Relaxed structures: WMoO6

Biaxial strain was applied to WMoO6 in the (100) plane. Positive strain is tensile. Indices refer to the conventional cell of the ordered crystal (Pmma). On the tetragonal axes of the simpler crystal in which Mo and W aren't told apart, (100) is of the type {110}. The atoms and the rest of the lattice relaxed, so that the only stress is the imposed one.

WMoO6 (Pmma), -2% biaxial strain in the (100) plane, relaxed in PBE (VASP):
{"group": "Pmma", "cell": {"a": 7.559, "b": 7.388, "c": 3.986}, "sites": [["Mo", "2e", 0.25, 0, 0.0786], ["O", "2a", 0, 0, 0], ["O", "2b", 0, 0.5, 0], ["O", "2e", 0.25, 0, 0.5094], ["O", "2f", 0.25, 0.5, 0.4835], ["O", "4k", 0.25, 0.2488, 0.9974], ["W", "2f", 0.25, 0.5, 0.926]]}

WMoO6 (Pmma), -1% biaxial strain in the (100) plane, relaxed in PBE (VASP):
{"group": "Pmma", "cell": {"a": 7.549, "b": 7.463, "c": 4.026}, "sites": [["Mo", "2e", 0.25, 0, 0.0774], ["O", "2a", 0, 0, 0], ["O", "2b", 0, 0.5, 0], ["O", "2e", 0.25, 0, 0.5037], ["O", "2f", 0.25, 0.5, 0.489], ["O", "4k", 0.25, 0.249, 0.9981], ["W", "2f", 0.25, 0.5, 0.9267]]}

WMoO6 (Pmma), +1% biaxial strain in the (100) plane, relaxed in PBE (VASP):
{"group": "Pmma", "cell": {"a": 7.53, "b": 7.614, "c": 4.108}, "sites": [["Mo", "2e", 0.25, 0, 0.0755], ["O", "2a", 0, 0, 0], ["O", "2b", 0, 0.5, 0], ["O", "2e", 0.25, 0, 0.4926], ["O", "2f", 0.25, 0.5, 0.4995], ["O", "4k", 0.25, 0.2494, 0.9988], ["W", "2f", 0.25, 0.5, 0.9274]]}

WMoO6 (Pmma), +2% biaxial strain in the (100) plane, relaxed in PBE (VASP):
{"group": "Pmma", "cell": {"a": 7.522, "b": 7.689, "c": 4.148}, "sites": [["Mo", "2e", 0.25, 0, 0.0747], ["O", "2a", 0, 0, 0], ["O", "2b", 0, 0.5, 0], ["O", "2e", 0.25, 0, 0.4872], ["O", "2f", 0.25, 0.5, 0.5046], ["O", "4k", 0.25, 0.2496, 0.9989], ["W", "2f", 0.25, 0.5, 0.9275]]}

WMoO6 (Pmma), +2% biaxial strain in the (100) plane, other dimensions held, relaxed in PBE (VASP):
{"group": "Pmma", "cell": {"a": 7.539, "b": 7.689, "c": 4.148}, "sites": [["Mo", "2e", 0.25, 0, 0.0742], ["O", "2a", 0, 0, 0], ["O", "2b", 0, 0.5, 0], ["O", "2e", 0.25, 0, 0.4866], ["O", "2f", 0.25, 0.5, 0.5053], ["O", "4k", 0.25, 0.2496, 0.999], ["W", "2f", 0.25, 0.5, 0.9282]]}
